Relaxed structures: TaSnS2

In TaSnS2, every Sn atom was replaced by Li, In or Pb. Each began in the structure of TaSnS2, and the atoms and the lattice relaxed within its symmetry.

TaLiS2 (P63/mmc), unstable to distortion according to a learned potential, relaxed in r2SCAN (VASP):
{"group": "P6_3/mmc", "cell": {"a": 3.373, "c": 15.191}, "sites": [["Li", "2a", 0, 0, 0], ["S", "4e", 0, 0, 0.1482], ["Ta", "2c", "1/3", "2/3", 0.25]]}

TaLiS2 (P63/mmc), unstable to distortion according to a learned potential, relaxed in PBEsol (VASP):
{"group": "P6_3/mmc", "cell": {"a": 3.329, "c": 15.218}, "sites": [["Li", "2a", 0, 0, 0], ["S", "4e", 0, 0, 0.1484], ["Ta", "2c", "1/3", "2/3", 0.25]]}

TaLiS2 (P63/mmc), unstable to distortion according to a learned potential, relaxed in PBE (SIESTA):
{"group": "P6_3/mmc", "cell": {"a": 3.377, "c": 15.31}, "sites": [["Li", "2a", 0, 0, 0], ["S", "4e", 0, 0, 0.1484], ["Ta", "2c", "1/3", "2/3", 0.25]]}

TaInS2 (P63/mmc), relaxed in r2SCAN (VASP):
{"group": "P6_3/mmc", "cell": {"a": 3.315, "c": 17.695}, "sites": [["In", "2a", 0, 0, 0], ["S", "4e", 0, 0, 0.1621], ["Ta", "2c", "1/3", "2/3", 0.25]]}

TaInS2 (P63/mmc), relaxed in PBEsol (VASP):
{"group": "P6_3/mmc", "cell": {"a": 3.276, "c": 17.514}, "sites": [["In", "2a", 0, 0, 0], ["S", "4e", 0, 0, 0.161], ["Ta", "2c", "1/3", "2/3", 0.25]]}

TaInS2 (P63/mmc), relaxed in PBE (SIESTA):
{"group": "P6_3/mmc", "cell": {"a": 3.334, "c": 18.028}, "sites": [["In", "2a", 0, 0, 0], ["S", "4e", 0, 0, 0.1633], ["Ta", "2c", "1/3", "2/3", 0.25]]}

TaPbS2 (P63/mmc), relaxed in r2SCAN (VASP):
{"group": "P6_3/mmc", "cell": {"a": 3.366, "c": 17.896}, "sites": [["Pb", "2a", 0, 0, 0], ["S", "4e", 0, 0, 0.1642], ["Ta", "2c", "1/3", "2/3", 0.25]]}
